Relaxed structures: GaP

In GaP, one P atom in 18 was replaced by C or Si. All runs used one cell of 36 atoms, in which the atoms and the lattice relaxed.

C substituting for P in GaP (P3m1), 1 in 18, relaxed in PBE:
{"group": "R3m", "cell": {"a": 11.536, "c": 19.006}, "sites": [["C", "3a", 0, 0, 0.0694], ["Ga", "3a", 0, 0, 0.2786], ["Ga", "3a", 0, 0, 0.6105], ["Ga", "3a", 0, 0, 0.9619], ["Ga", "9b", 0.0965, 0.193, 0.1053], ["Ga", "9b", 0.1102, 0.5551, 0.111], ["Ga", "9b", 0.1109, 0.2217, 0.7787], ["Ga", "18c", 0, 0.3317, 0.2775], ["P", "3a", 0, 0, 0.4031], ["P", "3a", 0, 0, 0.7353], ["P", "9b", 0.1085, 0.217, 0.9047], ["P", "9b", 0.1097, 0.2194, 0.2326], ["P", "9b", 0.1104, 0.5552, 0.2357], ["P", "18c", 0.0007, 0.3297, 0.0694]]}

Si substituting for P in GaP (P3m1), 1 in 18, spin-polarized, relaxed in PBE:
{"group": "R3m", "cell": {"a": 11.662, "c": 19.214}, "sites": [["Ga", "3a", 0, 0, 0.2776], ["Ga", "3a", 0, 0, 0.6108], ["Ga", "3a", 0, 0, 0.9444], ["Ga", "9b", 0.1099, 0.5549, 0.7769], ["Ga", "9b", 0.1108, 0.2216, 0.4452], ["Ga", "9b", 0.1108, 0.5554, 0.4445], ["Ga", "18c", 0.0004, 0.3344, 0.9447], ["P", "3a", 0, 0, 0.0691], ["P", "3a", 0, 0, 0.7358], ["P", "9b", 0.1097, 0.5548, 0.2364], ["P", "9b", 0.1108, 0.5554, 0.5692], ["P", "9b", 0.1111, 0.5555, 0.9012], ["P", "18c", 0.001, 0.334, 0.4026], ["Si", "3a", 0, 0, 0.402]]}
